Relaxed structures: AuAlSe2

In AuAlSe2, every Al atom was replaced by Ga or In. Each began in the structure of AuAlSe2, and the atoms and the lattice relaxed within its symmetry.

AuGaSe2 (R-3m), held on the lattice of AuAlSe2, relaxed in HSE06 (VASP):
{"group": "R-3m", "cell": {"a": 3.759, "c": 22.505}, "sites": [["Au", "3a", 0, 0, 0], ["Ga", "3b", 0, 0, 0.5], ["Se", "6c", 0, 0, 0.1065]]}

AuGaSe2 (R-3m), held on the lattice of AuAlSe2, relaxed in PBEsol (Quantum ESPRESSO):
{"group": "R-3m", "cell": {"a": 3.732, "c": 22.463}, "sites": [["Au", "3a", 0, 0, 0], ["Ga", "3b", 0, 0, 0.5], ["Se", "6c", 0, 0, 0.1061]]}

AuGaSe2 (R-3m), held on the lattice of AuAlSe2, relaxed in r2SCAN (VASP):
{"group": "R-3m", "cell": {"a": 3.75, "c": 22.532}, "sites": [["Au", "3a", 0, 0, 0], ["Ga", "3b", 0, 0, 0.5], ["Se", "6c", 0, 0, 0.1062]]}
